Relaxed structures: In3GaSe3S

Sheets with different numbers of (100) layers were taken from layered In3GaSe3S, stacked as in the bulk. Indices refer to the conventional cell of the ordered crystal (Cm). Each sheet stands free in vacuum, and its atoms and in-plane lattice relaxed.

A sheet of In3GaSe3S (Cm), 1 layer, relaxed in PBE+D3(BJ) (GPAW):
8
Lattice="6.7838 0 0 0 3.911 0 0 0 18.2793" pbc="T T F"
Se 3.4 1.955 6.482
S 0.1 0 6.56
In 5.741 1.955 7.685
In 2.281 0 7.874
Ga 2.283 0 10.515
In 5.747 1.955 10.452
Se 3.369 1.955 11.656
Se 0.149 0 11.787

A sheet of In3GaSe3S (Cm), 2 layers, relaxed in PBE+D3(BJ) (GPAW):
16
Lattice="6.7887 0 0 0 3.9146 0 0 0 26.4526" pbc="T T F"
Se 3.405 1.957 6.476
S 0.102 0 6.557
In 5.746 1.957 7.678
In 2.286 0 7.866
In 5.751 1.957 10.444
Ga 2.288 0 10.507
Se 3.376 1.957 11.646
Se 0.148 0 11.768
Se 2.343 0 14.68
S 5.818 1.957 14.739
In 4.686 0 15.87
In 1.211 1.957 16.053
In 4.691 0 18.636
Ga 1.215 1.957 18.693
Se 2.307 0 19.827
Se 5.873 1.957 19.972
